Relaxed structures: YZn

In YZn, a fraction x of the Zn atoms was replaced by Cu. Every composition used one cell of 4 atoms with 2 of these sites, and the atoms and the lattice relaxed.

Y2ZnCu (Fm-3m), relaxed in PBEsol (VASP):
{"group": "Fm-3m", "cell": {"a": 6.949}, "sites": [["Cu", "4a", 0, 0, 0], ["Y", "8c", 0.25, 0.25, 0.25], ["Zn", "4b", 0, 0, 0.5]]}

YCu (Pm-3m), relaxed in PBE (CP2K):
{"group": "Pm-3m", "cell": {"a": 3.488}, "sites": [["Cu", "1b", 0.5, 0.5, 0.5], ["Y", "1a", 0, 0, 0]]}
